Relaxed structures: LiUBO5

One point defect at a time was put into LiUBO5: Li vacancy; O vacancy (site 2 of 5); U vacancy. The perfect cell has 32 atoms. In each cell the atoms and the lattice relaxed.

LiUBO5 (P21/c), relaxed in PBEsol:
{"group": "P2_1/c", "cell": {"a": 5.792, "b": 10.56, "c": 6.823, "beta": 105.05}, "sites": [["B", "4e", 0.2158, 0.1484, 0.7983], ["Li", "4e", 0.4492, 0.7278, 0.876], ["O", "4e", 0.1385, 0.0899, 0.6117], ["O", "4e", 0.1488, 0.0858, 0.9519], ["O", "4e", 0.15, 0.6767, 0.2863], ["O", "4e", 0.3391, 0.5496, 0.8201], ["O", "4e", 0.3488, 0.2423, 0.3283], ["U", "4e", 0.099, 0.0657, 0.2709]]}

A neutral O vacancy (site 2 of 5) in LiUBO5 (P21/c), 32-atom cell, spin-polarized, relaxed in PBEsol:
31
Lattice="-5.883 -0.0388 -0.0294 1.7339 -0.0033 -6.586 -0.0703 -10.5621 -0.0241" pbc="T T T"
O 0.742 -9.606 -6.319
O -3.544 -4.381 -5.884
Li -1.093 -2.873 -5.812
O -0.64 -7.826 -5.44
O -0.555 -4.756 -5.394
B 0.066 -8.986 -5.28
O 0.548 -1.844 -5.297
U 0.778 -5.949 -5.057
U -4.008 -0.72 -4.846
O -3.766 -7.186 -4.735
B -3.407 -3.742 -4.666
O -2.674 -2.596 -4.485
O -2.801 -10.043 -4.444
Li -2.186 -8.156 -4.19
O 0.161 -9.634 -4.056
O -4.067 -4.382 -3.636
O -0.057 -6.243 -2.97
O -4.588 -1.061 -2.638
Li -2.087 -2.553 -2.496
O -1.496 -8.039 -2.219
B -0.775 -6.878 -2.002
O -1.732 -0.729 -2.029
U -0.421 -10.066 -1.888
O -0.463 -3.461 -1.886
U -4.958 -4.624 -1.544
B -4.304 -1.571 -1.378
O -3.653 -5.862 -1.216
O -3.641 -2.745 -1.153
O -0.73 -6.306 -0.751
Li -2.627 -7.344 -0.688
O -4.844 -0.775 -0.382
